Relaxed structures: LuCuCoP2

In LuCuCoP2, a fraction x of the P atoms was replaced by As. Every composition used one cell of 10 atoms with 4 of these sites, and the atoms and the lattice relaxed.

LuCuCoP2 (F222), relaxed in r2SCAN (VASP):
{"group": "F222", "cell": {"a": 5.372, "b": 5.382, "c": 9.473}, "sites": [["Co", "4d", 0.25, 0.25, 0.75], ["Cu", "4c", 0.25, 0.25, 0.25], ["Lu", "4a", 0, 0, 0], ["P", "8g", 0, 0, 0.38]]}

LuCuCoP2 (F222), relaxed in PBEsol (VASP):
{"group": "F222", "cell": {"a": 5.328, "b": 5.331, "c": 9.476}, "sites": [["Co", "4d", 0.25, 0.25, 0.75], ["Cu", "4c", 0.25, 0.25, 0.25], ["Lu", "4a", 0, 0, 0], ["P", "8g", 0, 0, 0.3807]]}

Lu2Cu2Co2AsP3 (C2), relaxed in PBEsol (VASP):
{"group": "C2", "cell": {"a": 5.375, "b": 9.605, "c": 5.412, "beta": 90.48}, "sites": [["As", "2a", 0, 0.6187, 0], ["Co", "4c", 0.2422, 0.2528, 0.2606], ["Cu", "4c", 0.2467, 0.2543, 0.739], ["Lu", "2a", 0, 0.9978, 0], ["Lu", "2b", 0, 0.4991, 0.5], ["P", "2a", 0, 0.3697, 0], ["P", "2b", 0, 0.1183, 0.5], ["P", "2b", 0, 0.8822, 0.5]]}

LuCuCoAsP (C2221), relaxed in PBEsol (VASP):
{"group": "C222_1", "cell": {"a": 5.473, "b": 9.761, "c": 5.428}, "sites": [["As", "4b", 0, 0.1319, 0.25], ["Co", "4a", 0.2324, 0.5, 0], ["Cu", "4a", 0.2419, 0.5, 0.5], ["Lu", "4b", 0, 0.2499, 0.75], ["P", "4b", 0, 0.3778, 0.25]]}

Lu2Cu2Co2As3P (C2), unstable to distortion according to a learned potential, relaxed in PBEsol (VASP):
{"group": "C2", "cell": {"a": 5.468, "b": 9.967, "c": 5.503, "beta": 90.48}, "sites": [["As", "2a", 0, 0.6158, 0], ["As", "2b", 0, 0.1259, 0.5], ["As", "2b", 0, 0.8733, 0.5], ["Co", "4c", 0.2405, 0.2539, 0.2377], ["Cu", "4c", 0.2462, 0.2544, 0.7617], ["Lu", "2a", 0, 0.9975, 0], ["Lu", "2b", 0, 0.4967, 0.5], ["P", "2a", 0, 0.3742, 0]]}

LuCuCoAs2 (F222), relaxed in r2SCAN (VASP):
{"group": "F222", "cell": {"a": 5.514, "b": 5.521, "c": 10.395}, "sites": [["As", "8g", 0, 0, 0.3756], ["Co", "4c", 0.25, 0.25, 0.25], ["Cu", "4d", 0.25, 0.25, 0.75], ["Lu", "4a", 0, 0, 0]]}

LuCuCoAs2 (F222), relaxed in PBEsol (VASP):
{"group": "F222", "cell": {"a": 5.474, "b": 5.479, "c": 10.348}, "sites": [["As", "8g", 0, 0, 0.3767], ["Co", "4c", 0.25, 0.25, 0.25], ["Cu", "4d", 0.25, 0.25, 0.75], ["Lu", "4a", 0, 0, 0]]}
